Relaxed structures: Cu2HgSiTe4

In Cu2HgSiTe4, one Cu atom in 8 was replaced by As or Sb. All runs used one cell of 32 atoms, in which the atoms and the lattice relaxed.

Cu2HgSiTe4 (I-42m), relaxed in r2SCAN+D4:
{"group": "I-42m", "cell": {"a": 6.129, "c": 11.772}, "sites": [["Cu", "4d", 0, 0.5, 0.25], ["Hg", "2a", 0, 0, 0], ["Si", "2b", 0, 0, 0.5], ["Te", "8i", 0.2292, 0.2292, 0.6353]]}

As substituting for Cu in Cu2HgSiTe4 (I-42m), 1 in 8, relaxed in r2SCAN:
{"group": "I-4", "cell": {"a": 8.953, "c": 23.085}, "sites": [["As", "2a", 0, 0, 0], ["Cu", "2b", 0, 0, 0.5], ["Cu", "2c", 0, 0.5, 0.25], ["Cu", "2d", 0, 0.5, 0.75], ["Cu", "4e", 0, 0, 0.249], ["Cu", "4f", 0, 0.5, 0.508], ["Hg", "8g", 0.2371, 0.75, 0.6315], ["Si", "8g", 0.2473, 0.7512, 0.3742], ["Te", "8g", 0.0171, 0.2764, 0.0611], ["Te", "8g", 0.0241, 0.2458, 0.558], ["Te", "8g", 0.0246, 0.7505, 0.3054], ["Te", "8g", 0.0251, 0.7503, 0.807]]}

As substituting for Cu in Cu2HgSiTe4 (I-42m), 1 in 8, relaxed in PBEsol:
{"group": "I-4", "cell": {"a": 8.83, "c": 23.127}, "sites": [["As", "2a", 0, 0, 0], ["Cu", "2b", 0, 0, 0.5], ["Cu", "2c", 0, 0.5, 0.25], ["Cu", "2d", 0, 0.5, 0.75], ["Cu", "4e", 0, 0, 0.2492], ["Cu", "4f", 0, 0.5, 0.5082], ["Hg", "8g", 0.2378, 0.7497, 0.6302], ["Si", "8g", 0.2479, 0.7516, 0.3736], ["Te", "8g", 0.0137, 0.2767, 0.0613], ["Te", "8g", 0.0215, 0.7505, 0.3049], ["Te", "8g", 0.0217, 0.2454, 0.5576], ["Te", "8g", 0.0218, 0.75, 0.8061]]}

As substituting for Cu in Cu2HgSiTe4 (I-42m), 1 in 8, relaxed in r2SCAN+D4:
{"group": "I-4", "cell": {"a": 8.925, "c": 22.891}, "sites": [["As", "2a", 0, 0, 0], ["Cu", "2b", 0, 0, 0.5], ["Cu", "2c", 0, 0.5, 0.25], ["Cu", "2d", 0, 0.5, 0.75], ["Cu", "4e", 0, 0, 0.249], ["Cu", "4f", 0, 0.5, 0.5086], ["Hg", "8g", 0.2382, 0.7502, 0.6313], ["Si", "8g", 0.2474, 0.7508, 0.3743], ["Te", "8g", 0.0169, 0.2769, 0.0609], ["Te", "8g", 0.0237, 0.2456, 0.558], ["Te", "8g", 0.0245, 0.7504, 0.3052], ["Te", "8g", 0.0247, 0.7504, 0.8069]]}

As substituting for Cu in Cu2HgSiTe4 (I-42m), 1 in 8, relaxed in HSE06:
{"group": "I-4", "cell": {"a": 8.957, "c": 23.208}, "sites": [["As", "2a", 0, 0, 0], ["Cu", "2b", 0, 0, 0.5], ["Cu", "2c", 0, 0.5, 0.25], ["Cu", "2d", 0, 0.5, 0.75], ["Cu", "4e", 0, 0, 0.2494], ["Cu", "4f", 0, 0.5, 0.5082], ["Hg", "8g", 0.2367, 0.7498, 0.6311], ["Si", "8g", 0.2475, 0.7511, 0.3743], ["Te", "8g", 0.018, 0.2738, 0.0614], ["Te", "8g", 0.0246, 0.7499, 0.3067], ["Te", "8g", 0.0251, 0.2463, 0.5588], ["Te", "8g", 0.0256, 0.7507, 0.8081]]}

Sb substituting for Cu in Cu2HgSiTe4 (I-42m), 1 in 8, relaxed in r2SCAN:
{"group": "I-4", "cell": {"a": 9.002, "c": 23.172}, "sites": [["Cu", "2b", 0, 0, 0.5], ["Cu", "2c", 0, 0.5, 0.25], ["Cu", "2d", 0, 0.5, 0.75], ["Cu", "4e", 0, 0, 0.2467], ["Cu", "4f", 0, 0.5, 0.5078], ["Hg", "8g", 0.2261, 0.752, 0.6348], ["Sb", "2a", 0, 0, 0], ["Si", "8g", 0.2453, 0.7536, 0.3732], ["Te", "8g", 0.0156, 0.2859, 0.0666], ["Te", "8g", 0.0256, 0.7531, 0.3035], ["Te", "8g", 0.0259, 0.2461, 0.5573], ["Te", "8g", 0.0259, 0.7489, 0.8074]]}

Sb substituting for Cu in Cu2HgSiTe4 (I-42m), 1 in 8, relaxed in PBEsol:
{"group": "I-4", "cell": {"a": 8.865, "c": 23.232}, "sites": [["Cu", "2b", 0, 0, 0.5], ["Cu", "2c", 0, 0.5, 0.25], ["Cu", "2d", 0, 0.5, 0.75], ["Cu", "4e", 0, 0, 0.2468], ["Cu", "4f", 0, 0.5, 0.5092], ["Hg", "8g", 0.2331, 0.7516, 0.6317], ["Sb", "2a", 0, 0, 0], ["Si", "8g", 0.2454, 0.2454, 0.6277], ["Te", "8g", 0.0143, 0.2887, 0.0659], ["Te", "8g", 0.0213, 0.753, 0.303], ["Te", "8g", 0.0217, 0.7485, 0.8067], ["Te", "8g", 0.0221, 0.245, 0.5575]]}

Sb substituting for Cu in Cu2HgSiTe4 (I-42m), 1 in 8, relaxed in r2SCAN+D4:
{"group": "I-4", "cell": {"a": 8.969, "c": 23.0}, "sites": [["Cu", "2b", 0, 0, 0.5], ["Cu", "2c", 0, 0.5, 0.25], ["Cu", "2d", 0, 0.5, 0.75], ["Cu", "4e", 0, 0, 0.2466], ["Cu", "4f", 0, 0.5, 0.5083], ["Hg", "8g", 0.227, 0.7522, 0.6345], ["Sb", "2a", 0, 0, 0], ["Si", "8g", 0.2453, 0.7533, 0.3732], ["Te", "8g", 0.015, 0.2866, 0.0665], ["Te", "8g", 0.0253, 0.7531, 0.3033], ["Te", "8g", 0.0254, 0.7489, 0.8074], ["Te", "8g", 0.0255, 0.2458, 0.5573]]}

Sb substituting for Cu in Cu2HgSiTe4 (I-42m), 1 in 8, relaxed in HSE06:
{"group": "I-4", "cell": {"a": 8.995, "c": 23.359}, "sites": [["Cu", "2b", 0, 0, 0.5], ["Cu", "2c", 0, 0.5, 0.25], ["Cu", "2d", 0, 0.5, 0.75], ["Cu", "4e", 0, 0, 0.2471], ["Cu", "4f", 0, 0.5, 0.5088], ["Hg", "8g", 0.2285, 0.7519, 0.6344], ["Sb", "2a", 0, 0, 0], ["Si", "8g", 0.2452, 0.7537, 0.3732], ["Te", "8g", 0.0175, 0.284, 0.0666], ["Te", "8g", 0.0256, 0.7527, 0.3047], ["Te", "8g", 0.026, 0.2458, 0.5587], ["Te", "8g", 0.0264, 0.7493, 0.8085]]}
